Relaxed structures: Co11Cu3

The amount of Au in Co11Cu3 was varied, by putting it in place of one Co atom (site 1 of 6) in cells of 42 and 14 atoms. In each cell the atoms and the lattice relaxed.

Co11Cu3 (P-6m2), spin-polarized, relaxed in PBEsol:
{"group": "P-6m2", "cell": {"a": 2.46, "c": 28.226}, "sites": [["Co", "1c", "1/3", "2/3", 0], ["Co", "2h", "1/3", "2/3", 0.1476], ["Co", "2h", "1/3", "2/3", 0.2869], ["Co", "2h", "1/3", "2/3", 0.426], ["Co", "2i", "2/3", "1/3", 0.2165], ["Co", "2i", "2/3", "1/3", 0.3572], ["Cu", "1f", "2/3", "1/3", 0.5], ["Cu", "2i", "2/3", "1/3", 0.0736]]}

Au substituting for Co (site 1 of 6) in Co11Cu3 (P-6m2), 3.03% Au, spin-polarized, relaxed in PBEsol:
{"group": "P31m", "cell": {"a": 4.289, "c": 28.367}, "sites": [["Au", "1a", 0, 0, 0.7132], ["Co", "1a", 0, 0, 0.0017], ["Co", "1a", 0, 0, 0.1481], ["Co", "1a", 0, 0, 0.2863], ["Co", "1a", 0, 0, 0.4243], ["Co", "1a", 0, 0, 0.5715], ["Co", "1a", 0, 0, 0.8549], ["Co", "2b", "1/3", "2/3", 0.0017], ["Co", "2b", "1/3", "2/3", 0.1481], ["Co", "2b", "1/3", "2/3", 0.2863], ["Co", "2b", "1/3", "2/3", 0.4243], ["Co", "2b", "1/3", "2/3", 0.5711], ["Co", "2b", "1/3", "2/3", 0.7132], ["Co", "2b", "1/3", "2/3", 0.8553], ["Co", "3c", 0, 0.3334, 0.2164], ["Co", "3c", 0, 0.3334, 0.3561], ["Co", "3c", 0, 0.3408, 0.639], ["Co", "3c", 0, 0.3409, 0.7874], ["Cu", "3c", 0, 0.3331, 0.9287], ["Cu", "3c", 0, 0.3332, 0.4978], ["Cu", "3c", 0, 0.3333, 0.0746]]}

Au substituting for Co (site 1 of 6) in Co11Cu3 (P-6m2), 9.09% Au, spin-polarized, relaxed in PBEsol:
14
Lattice="2.5206 0 0 -1.2603 2.1829 0 0 0 28.616" pbc="T T T"
Co 0 1.455 0.165
Cu 1.26 0.728 2.211
Co 0 1.455 4.273
Co 1.26 0.728 6.189
Co 0 1.455 8.152
Co 1.26 0.728 10.114
Co 0 1.455 12.028
Cu 1.26 0.728 14.09
Co 0 1.455 16.157
Co 1.26 0.728 18.037
Au 0 1.455 20.41
Co 1.26 0.728 22.782
Co 0 1.455 24.664
Cu 1.26 0.728 26.733
